Relaxed structures from a DFT study of Mo on Al's site in Al2O3 (R-3c)

They can include metastable forms and reference structures, such as a clean host or a free molecule. Learned potentials proposed many of the starting structures, and made any amorphous part.

A periodic cell (Al31MoO48, charge -2, atomic moments summing to 0.9 μB), relaxed in r2SCAN:
80
Lattice="-4.7595 -8.2436 0 -9.5189 0 0 -4.7595 -2.7479 -8.6638" pbc="T T T"
Al -14.274 -8.23 -8.447
Al -9.524 -8.154 -8.441
Al -7.182 -4.159 -8.436
Al -11.83 -4.123 -8.427
O -8.436 -9.365 -7.666
O -13.419 -4.474 -7.67
O -6.705 -2.606 -7.667
O -13.419 -9.568 -7.606
O -15.865 -8.3 -7.607
O -11.168 -8.335 -7.584
O -13.537 -6.819 -7.607
O -8.767 -6.703 -7.607
O -10.948 -5.515 -7.607
O -6.217 -5.505 -7.591
O -8.824 -4.222 -7.607
O -11.144 -2.613 -7.588
Mo -4.774 -2.718 -6.81
Al -11.909 -6.866 -6.74
Al -7.119 -6.868 -6.741
Al -9.509 -2.713 -6.742
Al -16.636 -9.589 -6.261
Al -11.906 -9.604 -6.252
Al -14.272 -5.5 -6.271
Al -9.513 -5.48 -6.285
O -7.892 -8.102 -5.464
O -12.595 -5.576 -5.467
O -8.054 -2.77 -5.461
O -14.99 -9.717 -5.431
O -12.627 -8.108 -5.432
O -15.201 -6.866 -5.434
O -10.43 -6.84 -5.431
O -7.873 -5.594 -5.433
O -10.235 -4.006 -5.433
O -10.335 -9.623 -5.309
O -5.503 -4.11 -5.334
O -12.708 -2.703 -5.341
Al -9.514 -8.203 -4.575
Al -11.876 -4.115 -4.581
Al -7.145 -4.12 -4.577
Al -14.271 -8.228 -4.4
Al -11.903 -6.854 -4.123
Al -7.127 -6.863 -4.123
Al -9.507 -2.725 -4.122
Al -4.755 -2.725 -4.125
O -6.292 -8.231 -3.358
O -13.505 -6.892 -3.358
O -8.74 -1.316 -3.357
O -8.798 -6.953 -3.286
O -11.149 -5.359 -3.286
O -8.592 -4.126 -3.285
O -3.827 -4.098 -3.264
O -6.401 -2.853 -3.26
O -4.031 -1.244 -3.26
O -10.986 -8.199 -3.225
O -6.418 -5.392 -3.232
O -11.138 -2.843 -3.233
Al -4.726 -5.563 -2.456
Al -7.218 -1.342 -2.453
Al -2.317 -1.292 -2.455
Al -9.514 -5.48 -2.441
Al -9.531 -8.251 -1.967
Al -11.906 -4.08 -1.971
Al -7.107 -4.109 -1.968
O -7.89 -8.334 -1.156
O -12.798 -5.459 -1.152
O -7.856 -2.649 -1.154
O -10.229 -6.74 -1.116
O -8.064 -5.471 -1.116
O -10.247 -4.234 -1.117
O -5.475 -4.214 -1.097
O -3.114 -2.619 -1.097
O -10.461 -1.423 -1.052
O -5.677 -1.368 -1.095
O -12.556 -8.332 -1.048
O -5.522 -6.697 -1.047
Al -14.27 -8.237 -0.614
Al -11.839 -6.782 -0.252
Al -7.228 -6.847 -0.251
Al -9.475 -2.82 -0.251
Al -4.756 -2.73 -0.271

A periodic cell (Al75MoO114, charge +3), relaxed in r2SCAN:
190
Lattice="7.1392 9.6176 4.3319 11.8987 -1.3739 -4.3319 -4.7595 10.9915 -4.3319" pbc="T T T"
O 7.918 8.202 -7.581
O 5.524 9.653 -7.581
O 7.975 11 -7.581
Mo 7.14 9.617 -6.73
Al 7.123 6.728 -6.228
Al 9.65 11.049 -6.228
Al 4.646 11.077 -6.228
O 8.778 4.256 -5.429
O 6.198 5.457 -5.402
O 10.964 5.515 -5.425
O 4.042 6.758 -5.427
O 8.773 6.791 -5.441
O 6.432 8.318 -5.402
O 1.673 8.357 -5.425
O 11.165 8.365 -5.427
O 3.875 9.616 -5.442
O 8.618 9.655 -5.402
O 1.676 10.879 -5.429
O 6.368 10.88 -5.401
O 11.213 10.884 -5.402
O 8.77 12.446 -5.441
O 4.006 12.513 -5.402
O 6.211 13.731 -5.427
O 10.963 13.718 -5.429
O 8.78 14.982 -5.425
Al 7.139 4.099 -4.557
Al 11.898 4.153 -4.587
Al 0.028 8.229 -4.587
Al 2.36 12.378 -4.557
Al 11.919 12.377 -4.557
Al 9.493 16.471 -4.587
Al 4.708 8.226 -4.535
Al 9.56 8.209 -4.535
Al 7.149 12.419 -4.535
Al 11.837 1.461 -4.166
Al -2.273 9.628 -4.166
Al 11.854 17.765 -4.166
Al 4.751 5.481 -4.08
Al 9.512 5.483 -4.093
Al 2.372 9.63 -4.093
Al 11.916 9.618 -4.08
Al 9.534 13.74 -4.093
Al 4.751 13.754 -4.08
Al 7.139 9.619 -3.91
O 8.087 -0.018 -3.265
O 7.871 2.852 -3.252
O 12.612 2.852 -3.262
O 10.439 4.116 -3.263
O 3.106 5.387 -3.252
O 7.866 5.383 -3.258
O 12.623 5.38 -3.258
O 0.727 6.988 -3.258
O 5.488 6.987 -3.259
O 10.243 6.973 -3.254
O 8.064 8.233 -3.251
O 12.821 8.241 -3.252
O -1.457 8.261 -3.262
O 3.296 8.253 -3.254
O 0.725 9.511 -3.263
O 5.476 9.509 -3.25
O 10.243 9.503 -3.259
O 3.109 11.106 -3.258
O 7.877 11.112 -3.25
O 0.914 12.368 -3.252
O 5.687 12.364 -3.259
O 10.444 12.364 -3.258
O -1.679 13.615 -3.265
O 7.879 13.628 -3.254
O 12.633 13.635 -3.252
O 5.492 15.227 -3.252
O 10.254 15.226 -3.264
O 15.01 15.256 -3.265
O 8.068 16.486 -3.258
O 10.263 17.741 -3.262
O 10.234 1.228 -3.242
O 5.683 4.119 -3.244
O -1.674 11.133 -3.242
O 12.63 11.106 -3.244
O 3.105 13.629 -3.244
O 12.858 16.493 -3.242
Al 4.763 2.75 -2.416
Al 9.512 2.775 -2.405
Al 14.26 2.765 -2.423
Al -2.356 6.878 -2.423
Al 2.374 6.869 -2.411
Al 7.134 6.851 -2.395
Al 11.902 6.866 -2.411
Al 0.027 10.984 -2.405
Al 4.745 11.007 -2.395
Al 9.539 10.997 -2.395
Al 14.275 10.994 -2.416
Al 2.38 15.11 -2.416
Al 7.142 15.119 -2.411
Al 11.879 15.094 -2.405
Al 9.514 19.212 -2.423
Al 4.789 -0.002 -1.953
Al 16.645 12.392 -1.953
Al -0.016 16.463 -1.953
Al 2.378 4.13 -1.934
Al 7.136 4.121 -1.918
Al 11.889 4.126 -1.934
Al 4.751 8.239 -1.901
Al 9.528 8.239 -1.901
Al 14.273 8.238 -1.934
Al 0.008 8.25 -1.934
Al 2.381 12.369 -1.918
Al 7.139 12.376 -1.901
Al 11.901 12.363 -1.918
Al 4.768 16.485 -1.935
Al 9.521 16.478 -1.934
O 4.062 1.481 -1.099
O 1.439 2.74 -1.077
O 6.216 2.753 -1.082
O -0.744 4.029 -1.101
O 4.021 4.001 -1.082
O 8.791 4.019 -1.086
O 1.643 5.609 -1.092
O 6.407 5.608 -1.086
O 11.17 5.607 -1.09
O 15.922 5.585 -1.102
O 3.833 6.867 -1.088
O 8.594 6.871 -1.084
O 13.359 6.862 -1.092
O 1.65 8.133 -1.09
O 6.411 8.136 -1.09
O 11.175 8.13 -1.087
O 15.947 8.12 -1.077
O 4.033 9.732 -1.083
O 8.787 9.728 -1.09
O 13.563 9.725 -1.082
O 1.464 10.987 -1.086
O 6.22 10.99 -1.09
O 10.978 10.988 -1.086
O 15.725 11.021 -1.099
O 4.033 12.257 -1.086
O 8.791 12.251 -1.083
O 13.547 12.251 -1.082
O 1.655 13.85 -1.082
O 11.163 13.848 -1.086
O 6.41 13.857 -1.088
O 3.834 15.127 -1.082
O 8.598 15.114 -1.09
O 1.631 16.352 -1.099
O 6.416 16.382 -1.092
O 4.033 17.994 -1.077
O 6.241 19.24 -1.102
Al 2.447 1.399 -0.319
Al 4.754 5.493 -0.255
Al 11.904 9.615 -0.255
Al 16.604 9.663 -0.318
Al 4.76 13.746 -0.255
Al 2.368 17.791 -0.319
Al 9.521 5.499 -0.246
Al 2.382 9.615 -0.245
Al 7.139 9.618 -0.245
Al 9.515 13.739 -0.245
Al 4.774 2.76 0.231
Al 2.376 6.87 0.232
Al 7.14 6.866 0.239
Al 11.901 6.867 0.232
Al 4.756 10.993 0.239
Al 9.523 10.995 0.239
Al 14.262 10.998 0.231
Al 2.383 15.096 0.231
Al 7.142 15.117 0.232
O 5.483 4.231 1.077
O 3.295 5.492 1.072
O 8.062 5.501 1.088
O 5.489 6.755 1.079
O 10.25 6.758 1.077
O 3.107 8.354 1.077
O 7.866 8.358 1.087
O 12.635 8.351 1.072
O 5.685 9.619 1.088
O 10.444 9.62 1.079
O 3.113 10.878 1.088
O 7.867 10.877 1.087
O 12.633 10.877 1.077
O 5.485 12.478 1.079
O 10.244 12.475 1.088
O 3.303 13.746 1.077
O 8.061 13.742 1.078
O 5.488 15.011 1.072
Al 4.755 8.238 1.883
Al 9.526 8.243 1.883
Al 7.137 12.373 1.883
Al 7.139 9.618 2.39
O 6.233 8.232 3.271
O 8.793 9.525 3.271
O 6.393 11.096 3.271

A periodic cell (Al75MoO114, charge +1, atomic moments summing to 1.9 μB), relaxed in r2SCAN:
190
Lattice="7.1392 9.6176 4.3319 11.8987 -1.3739 -4.3319 -4.7595 10.9915 -4.3319" pbc="T T T"
O 7.939 8.048 -7.623
O 5.384 9.714 -7.622
O 8.108 11.093 -7.627
Mo 7.138 9.614 -6.759
Al 7.141 6.791 -6.25
Al 9.584 11.034 -6.255
Al 4.69 11.031 -6.249
O 8.789 4.237 -5.415
O 6.211 5.473 -5.408
O 10.973 5.502 -5.419
O 4.03 6.755 -5.416
O 8.789 6.764 -5.419
O 6.413 8.296 -5.362
O 1.659 8.355 -5.419
O 11.171 8.357 -5.416
O 3.843 9.617 -5.419
O 8.64 9.648 -5.367
O 1.655 10.88 -5.415
O 6.361 10.905 -5.364
O 11.19 10.886 -5.409
O 4.015 12.494 -5.407
O 8.787 12.474 -5.419
O 6.215 13.741 -5.416
O 10.974 13.737 -5.415
O 8.786 14.996 -5.419
Al 7.141 4.111 -4.564
Al 11.901 4.14 -4.579
Al 0.016 8.233 -4.579
Al 2.37 12.37 -4.563
Al 11.907 12.372 -4.564
Al 9.502 16.48 -4.579
Al 4.73 8.232 -4.548
Al 9.542 8.225 -4.548
Al 7.145 12.396 -4.549
Al 11.878 1.426 -4.126
Al 4.757 5.488 -4.086
Al 9.516 5.49 -4.091
Al -2.32 9.612 -4.129
Al 2.376 9.624 -4.09
Al 11.906 9.619 -4.087
Al 4.754 13.746 -4.086
Al 9.526 13.74 -4.091
Al 11.865 17.813 -4.127
Al 7.137 9.617 -3.986
O 12.625 2.875 -3.257
O 10.441 4.121 -3.253
O 3.108 5.386 -3.25
O 12.626 5.389 -3.253
O 0.733 6.981 -3.253
O -1.442 8.239 -3.257
O 0.728 9.508 -3.253
O 5.491 15.225 -3.25
O 10.25 15.225 -3.253
O 8.059 16.484 -3.253
O 10.237 17.74 -3.256
O 8.042 0.01 -3.249
O 10.243 1.251 -3.24
O 7.868 2.858 -3.249
O 5.683 4.12 -3.245
O 7.867 5.385 -3.25
O 5.482 6.977 -3.242
O 10.246 6.977 -3.248
O 3.299 8.248 -3.248
O 8.065 8.239 -3.236
O 12.82 8.243 -3.25
O 5.482 9.505 -3.235
O 10.253 9.503 -3.244
O -1.656 11.113 -3.243
O 3.11 11.104 -3.25
O 7.87 11.108 -3.237
O 12.629 11.105 -3.246
O 0.921 12.367 -3.249
O 5.682 12.373 -3.243
O 10.442 12.364 -3.25
O -1.63 13.643 -3.25
O 3.107 13.629 -3.245
O 7.873 13.629 -3.248
O 12.629 13.628 -3.249
O 15.009 15.202 -3.249
O 12.834 16.489 -3.241
Al 4.758 2.752 -2.408
Al 9.518 2.759 -2.405
Al 14.276 2.761 -2.414
Al -2.367 6.867 -2.414
Al 2.378 6.871 -2.407
Al 7.134 6.86 -2.397
Al 11.899 6.869 -2.407
Al 0.01 10.989 -2.405
Al 4.754 11.001 -2.397
Al 9.529 10.992 -2.398
Al 14.276 10.989 -2.408
Al 2.384 15.113 -2.407
Al 7.141 15.114 -2.407
Al 11.891 15.106 -2.404
Al 9.511 19.227 -2.414
Al 4.768 0.002 -1.933
Al 2.382 4.13 -1.933
Al 7.139 4.121 -1.922
Al 11.896 4.126 -1.929
Al 0.005 8.245 -1.929
Al 4.757 8.241 -1.91
Al 9.523 8.243 -1.91
Al 14.272 8.242 -1.932
Al 2.38 12.367 -1.921
Al 7.138 12.369 -1.911
Al 11.9 12.365 -1.922
Al 16.654 12.372 -1.933
Al -0.002 16.48 -1.933
Al 4.766 16.482 -1.933
Al 9.517 16.482 -1.929
O 4.04 1.487 -1.087
O 6.217 2.75 -1.081
O 1.457 2.76 -1.101
O -0.733 4.021 -1.087
O 4.031 4.014 -1.085
O 8.79 4.014 -1.084
O 1.65 5.612 -1.088
O 6.41 5.607 -1.082
O 11.168 5.607 -1.087
O 15.923 5.598 -1.088
O 3.836 6.87 -1.082
O 8.596 6.871 -1.081
O 13.354 6.867 -1.088
O 1.652 8.135 -1.086
O 6.411 8.134 -1.081
O 11.171 8.131 -1.082
O 15.922 8.126 -1.098
O 4.032 9.73 -1.08
O 8.789 9.729 -1.081
O 13.549 9.728 -1.084
O 1.46 10.99 -1.084
O 6.218 10.99 -1.081
O 10.978 10.991 -1.082
O 15.731 11 -1.086
O 4.03 12.255 -1.081
O 8.79 12.253 -1.081
O 13.548 12.252 -1.081
O 11.167 13.849 -1.084
O 1.653 13.85 -1.081
O 6.411 13.853 -1.083
O 3.84 15.113 -1.085
O 8.599 15.111 -1.087
O 1.647 16.368 -1.087
O 6.415 16.375 -1.088
O 4.042 17.968 -1.1
O 6.23 19.234 -1.088
Al 2.401 1.397 -0.269
Al 16.629 9.627 -0.268
Al 2.389 17.83 -0.268
Al 4.759 5.497 -0.243
Al 9.519 5.497 -0.243
Al 2.381 9.618 -0.243
Al 7.139 9.618 -0.237
Al 11.899 9.617 -0.244
Al 4.761 13.74 -0.243
Al 9.518 13.739 -0.244
Al 4.772 2.759 0.238
Al 2.378 6.872 0.237
Al 7.14 6.868 0.243
Al 11.899 6.868 0.237
Al 4.758 10.992 0.243
Al 9.52 10.993 0.243
Al 14.264 10.997 0.239
Al 2.382 15.097 0.239
Al 7.141 15.114 0.236
O 5.493 4.238 1.083
O 3.302 5.5 1.08
O 8.062 5.495 1.083
O 5.49 6.759 1.085
O 10.251 6.757 1.076
O 3.107 8.354 1.077
O 7.868 8.355 1.085
O 12.626 8.353 1.079
O 5.682 9.619 1.086
O 10.441 9.618 1.084
O 3.108 10.88 1.083
O 7.869 10.88 1.085
O 12.622 10.882 1.083
O 5.489 12.476 1.085
O 10.249 12.478 1.082
O 3.303 13.733 1.083
O 8.061 13.743 1.076
O 5.491 15.001 1.08
Al 4.756 8.245 1.91
Al 9.521 8.24 1.91
Al 7.143 12.37 1.91
Al 7.14 9.618 2.401
O 6.223 8.24 3.261
O 8.793 9.511 3.258
O 6.406 11.101 3.26

A periodic cell (Al75MoO114, charge -1, atomic moments summing to 1.8 μB), relaxed in r2SCAN:
190
Lattice="7.1392 9.6176 4.3319 11.8987 -1.3739 -4.3319 -4.7595 10.9915 -4.3319" pbc="T T T"
O 7.953 7.941 -7.625
O 5.281 9.752 -7.623
O 8.185 11.161 -7.625
Mo 7.141 9.617 -6.653
Al 7.144 6.838 -6.262
Al 4.728 11.005 -6.262
Al 9.545 11.013 -6.263
O 8.795 4.223 -5.406
O 6.209 5.464 -5.417
O 10.983 5.492 -5.415
O 4.008 6.74 -5.404
O 8.804 6.746 -5.405
O 11.197 8.345 -5.404
O 1.644 8.352 -5.415
O 3.82 9.612 -5.405
O 1.639 10.881 -5.406
O 11.201 10.889 -5.416
O 4.007 12.501 -5.416
O 8.794 12.496 -5.405
O 10.983 13.749 -5.406
O 6.212 13.768 -5.404
O 8.79 15.01 -5.415
O 6.36 8.174 -5.294
O 8.779 9.665 -5.296
O 6.278 11.014 -5.296
Al 7.139 4.118 -4.571
Al 11.901 4.128 -4.571
Al 0.004 8.239 -4.571
Al 2.376 12.368 -4.57
Al 11.902 12.368 -4.571
Al 9.513 16.487 -4.571
Al 4.729 8.221 -4.547
Al 9.553 8.23 -4.547
Al 7.135 12.403 -4.547
Al 11.896 1.392 -4.093
Al 4.759 5.485 -4.089
Al 9.515 5.494 -4.092
Al -2.362 9.611 -4.094
Al 2.379 9.622 -4.092
Al 7.137 9.617 -4.126
Al 11.908 9.622 -4.09
Al 4.751 13.746 -4.089
Al 9.522 13.737 -4.092
Al 11.885 17.85 -4.093
O 10.237 1.277 -3.252
O 12.627 2.887 -3.252
O -1.434 8.231 -3.252
O -1.633 11.105 -3.252
O 12.813 16.471 -3.251
O 10.225 17.736 -3.252
O 8 0.036 -3.239
O 7.863 2.87 -3.249
O 5.679 4.116 -3.246
O 10.439 4.129 -3.248
O 3.105 5.382 -3.249
O 7.862 5.39 -3.248
O 12.628 5.396 -3.249
O 0.738 6.975 -3.249
O 5.46 6.953 -3.206
O 10.253 6.974 -3.242
O 3.292 8.243 -3.242
O 8.072 8.248 -3.236
O 12.825 8.243 -3.249
O 0.735 9.505 -3.247
O 5.486 9.495 -3.236
O 10.286 9.496 -3.206
O 3.116 11.105 -3.248
O 7.859 11.11 -3.236
O 12.634 11.103 -3.245
O 0.933 12.365 -3.249
O 5.671 12.404 -3.206
O 10.439 12.358 -3.248
O 3.105 13.634 -3.245
O 7.872 13.637 -3.242
O 12.621 13.619 -3.249
O -1.589 13.664 -3.239
O 5.488 15.23 -3.249
O 10.243 15.22 -3.247
O 15.007 15.154 -3.24
O 8.051 16.483 -3.249
Al 4.755 2.75 -2.402
Al 9.516 2.754 -2.402
Al 14.281 2.751 -2.409
Al -2.379 6.867 -2.409
Al 2.382 6.867 -2.402
Al 7.135 6.878 -2.409
Al 11.9 6.874 -2.402
Al 0.006 10.992 -2.402
Al 4.768 10.992 -2.408
Al 9.514 10.984 -2.409
Al 14.279 10.987 -2.402
Al 2.384 15.117 -2.402
Al 7.135 15.113 -2.402
Al 11.895 15.108 -2.402
Al 9.516 19.236 -2.409
Al 4.755 0.004 -1.924
Al 2.384 4.133 -1.933
Al 7.136 4.128 -1.924
Al 11.899 4.13 -1.927
Al 0.006 8.24 -1.927
Al 4.764 8.243 -1.915
Al 9.517 8.249 -1.915
Al 14.267 8.242 -1.933
Al 2.387 12.365 -1.924
Al 7.136 12.362 -1.915
Al 11.895 12.36 -1.924
Al 16.657 12.36 -1.924
Al 0.005 16.489 -1.923
Al 4.767 16.478 -1.933
Al 9.512 16.484 -1.928
O 4.032 1.493 -1.083
O 1.468 2.774 -1.117
O 6.217 2.753 -1.081
O -0.729 4.018 -1.083
O 4.035 4.021 -1.088
O 8.785 4.024 -1.083
O 1.652 5.613 -1.083
O 6.413 5.61 -1.075
O 11.17 5.611 -1.085
O 15.923 5.604 -1.083
O 3.834 6.872 -1.074
O 8.598 6.873 -1.079
O 13.351 6.868 -1.083
O 1.653 8.13 -1.084
O 6.413 8.133 -1.071
O 11.17 8.129 -1.075
O 15.902 8.128 -1.116
O 4.033 9.727 -1.079
O 8.788 9.731 -1.072
O 13.539 9.728 -1.088
O 1.471 10.989 -1.083
O 6.216 10.989 -1.071
O 10.973 10.993 -1.075
O 15.729 10.989 -1.082
O 4.031 12.25 -1.075
O 8.787 12.253 -1.079
O 13.546 12.252 -1.08
O 1.655 13.849 -1.08
O 11.161 13.84 -1.083
O 6.414 13.853 -1.075
O 3.844 15.104 -1.088
O 8.593 15.112 -1.085
O 1.656 16.371 -1.082
O 6.415 16.373 -1.083
O 4.048 17.951 -1.117
O 6.224 19.231 -1.083
Al 2.384 1.402 -0.244
Al 4.761 5.501 -0.238
Al 9.52 5.501 -0.242
Al 2.384 9.614 -0.242
Al 7.139 9.618 -0.225
Al 11.894 9.617 -0.238
Al 16.633 9.608 -0.243
Al 4.763 13.736 -0.238
Al 9.514 13.738 -0.242
Al 2.402 17.844 -0.244
Al 4.78 2.759 0.242
Al 2.381 6.87 0.242
Al 7.142 6.871 0.245
Al 11.898 6.871 0.241
Al 4.759 10.989 0.245
Al 9.517 10.993 0.245
Al 14.259 11.004 0.242
Al 2.378 15.09 0.242
Al 7.138 15.112 0.242
O 5.5 4.244 1.083
O 3.304 5.501 1.087
O 8.064 5.493 1.08
O 5.489 6.764 1.088
O 10.253 6.757 1.076
O 3.105 8.351 1.077
O 7.865 8.356 1.091
O 12.623 8.355 1.086
O 5.684 9.62 1.092
O 10.436 9.616 1.087
O 3.105 10.879 1.08
O 7.868 10.877 1.092
O 12.613 10.885 1.083
O 5.492 12.474 1.088
O 10.249 12.481 1.079
O 3.305 13.725 1.083
O 8.059 13.745 1.076
O 5.491 14.998 1.087
Al 9.516 8.236 1.927
Al 4.755 8.25 1.928
Al 7.147 12.367 1.928
Al 7.139 9.618 2.445
O 6.21 8.238 3.259
O 8.8 9.503 3.258
O 6.409 11.113 3.259

A periodic cell (Al75MoO114, charge -3), relaxed in r2SCAN:
190
Lattice="7.1392 9.6176 4.3319 11.8987 -1.3739 -4.3319 -4.7595 10.9915 -4.3319" pbc="T T T"
O 8.026 7.787 -7.619
O 5.114 9.763 -7.622
O 8.276 11.299 -7.623
Mo 7.14 9.617 -6.823
Al 7.134 6.907 -6.248
Al 4.796 10.975 -6.249
Al 9.484 10.964 -6.249
O 8.798 4.213 -5.405
O 6.212 5.48 -5.411
O 10.982 5.489 -5.414
O 4.009 6.746 -5.402
O 8.8 6.73 -5.395
O 11.189 8.341 -5.402
O 1.642 8.352 -5.414
O 3.809 9.621 -5.396
O 1.63 10.881 -5.406
O 11.183 10.882 -5.412
O 4.021 12.487 -5.412
O 8.807 12.497 -5.397
O 6.218 13.762 -5.402
O 10.988 13.755 -5.406
O 8.792 15.009 -5.414
O 6.358 8.239 -5.286
O 8.723 9.627 -5.285
O 6.337 10.982 -5.286
Al 7.14 4.13 -4.579
Al 11.904 4.129 -4.573
Al 0.003 8.235 -4.573
Al 2.387 12.358 -4.579
Al 11.889 12.36 -4.58
Al 9.51 16.487 -4.573
Al 4.731 8.235 -4.542
Al 9.54 8.221 -4.541
Al 7.146 12.393 -4.542
Al 11.862 1.409 -4.061
Al 4.76 5.497 -4.089
Al 9.515 5.49 -4.091
Al -2.335 9.632 -4.058
Al 2.378 9.622 -4.091
Al 7.139 9.616 -4.137
Al 11.896 9.616 -4.089
Al 4.761 13.737 -4.089
Al 9.524 13.737 -4.092
Al 11.887 17.813 -4.059
O 7.851 2.88 -3.25
O 5.678 4.122 -3.252
O 3.106 5.389 -3.252
O 7.857 5.388 -3.253
O 12.627 5.402 -3.25
O 0.745 6.971 -3.25
O 12.816 8.238 -3.252
O 3.118 11.108 -3.254
O 12.628 11.098 -3.252
O 0.949 12.369 -3.25
O 10.441 12.353 -3.254
O 3.111 13.63 -3.252
O 12.617 13.601 -3.25
O 5.494 15.223 -3.252
O 8.045 16.477 -3.25
O 7.937 0.076 -3.244
O 10.202 1.296 -3.235
O 12.626 2.908 -3.247
O 10.433 4.133 -3.238
O 5.459 6.954 -3.206
O 10.255 6.971 -3.248
O -1.415 8.22 -3.246
O 3.29 8.241 -3.248
O 8.071 8.241 -3.234
O 0.742 9.506 -3.238
O 5.482 9.497 -3.235
O 10.285 9.492 -3.206
O -1.598 11.125 -3.235
O 7.864 11.111 -3.235
O 5.673 12.403 -3.207
O 7.872 13.638 -3.248
O -1.523 13.697 -3.245
O 15.003 15.076 -3.244
O 10.241 15.212 -3.239
O 12.813 16.428 -3.234
O 10.206 17.723 -3.246
Al 14.291 2.732 -2.412
Al 4.75 2.757 -2.41
Al 9.502 2.755 -2.394
Al -2.399 6.865 -2.412
Al 2.387 6.873 -2.4
Al 7.132 6.888 -2.402
Al 11.891 6.874 -2.4
Al 0.015 11.002 -2.394
Al 4.78 10.987 -2.402
Al 9.505 10.974 -2.402
Al 14.273 10.978 -2.41
Al 2.393 15.115 -2.41
Al 7.138 15.104 -2.4
Al 11.899 15.093 -2.395
Al 9.524 19.253 -2.412
Al 4.737 -0.012 -1.926
Al 2.375 4.13 -1.948
Al 7.138 4.135 -1.933
Al 11.902 4.127 -1.928
Al 0.003 8.237 -1.928
Al 14.273 8.234 -1.947
Al 4.78 8.257 -1.903
Al 9.496 8.254 -1.903
Al 7.141 12.34 -1.903
Al 2.393 12.358 -1.933
Al 11.886 12.356 -1.933
Al 16.678 12.351 -1.926
Al 0.001 16.511 -1.926
Al 4.769 16.487 -1.947
Al 9.511 16.487 -1.928
O 4.06 1.505 -1.089
O 1.479 2.771 -1.14
O 6.231 2.754 -1.087
O -0.727 4.026 -1.067
O 4.043 4.031 -1.102
O 8.787 4.012 -1.086
O 1.658 5.616 -1.084
O 6.41 5.6 -1.08
O 11.173 5.604 -1.084
O 15.914 5.6 -1.068
O 8.609 6.831 -1.122
O 3.834 6.878 -1.076
O 13.345 6.87 -1.084
O 1.647 8.13 -1.085
O 6.415 8.121 -1.082
O 11.163 8.124 -1.076
O 15.898 8.138 -1.138
O 3.992 9.736 -1.123
O 8.796 9.738 -1.082
O 13.524 9.729 -1.102
O 1.461 10.991 -1.087
O 6.205 10.991 -1.083
O 10.982 10.993 -1.08
O 15.704 11.006 -1.089
O 4.025 12.257 -1.08
O 8.816 12.282 -1.123
O 13.536 12.261 -1.087
O 1.65 13.834 -1.087
O 6.419 13.848 -1.077
O 11.168 13.846 -1.087
O 3.849 15.09 -1.102
O 8.596 15.116 -1.085
O 1.653 16.339 -1.089
O 6.414 16.364 -1.083
O 4.039 17.942 -1.138
O 6.229 19.224 -1.068
Al 2.445 1.465 -0.223
Al 4.762 5.509 -0.237
Al 9.521 5.5 -0.245
Al 2.383 9.613 -0.245
Al 11.884 9.612 -0.237
Al 16.546 9.628 -0.222
Al 4.77 13.729 -0.237
Al 9.513 13.738 -0.245
Al 2.425 17.758 -0.221
Al 7.139 9.616 -0.04
Al 4.815 2.772 0.236
Al 2.386 6.875 0.248
Al 7.145 6.873 0.229
Al 11.89 6.871 0.249
Al 4.76 10.983 0.229
Al 9.512 10.994 0.229
Al 14.228 11.027 0.236
Al 2.373 15.05 0.236
Al 7.141 15.104 0.248
O 7.914 8.282 0.985
O 5.596 9.613 0.985
O 7.907 10.955 0.984
O 5.515 4.251 1.076
O 3.304 5.5 1.086
O 8.066 5.473 1.061
O 5.488 6.757 1.089
O 10.254 6.754 1.076
O 3.103 8.35 1.076
O 12.622 8.354 1.086
O 10.441 9.616 1.089
O 3.086 10.885 1.06
O 12.597 10.894 1.076
O 5.489 12.476 1.089
O 10.264 12.492 1.06
O 3.304 13.705 1.076
O 8.06 13.746 1.076
O 5.491 14.996 1.086
Al 4.826 8.313 1.912
Al 9.424 8.265 1.912
Al 7.167 12.272 1.911
O 6.192 8.16 3.282
O 8.873 9.526 3.281
O 6.351 11.165 3.282
Al 7.139 9.617 3.765
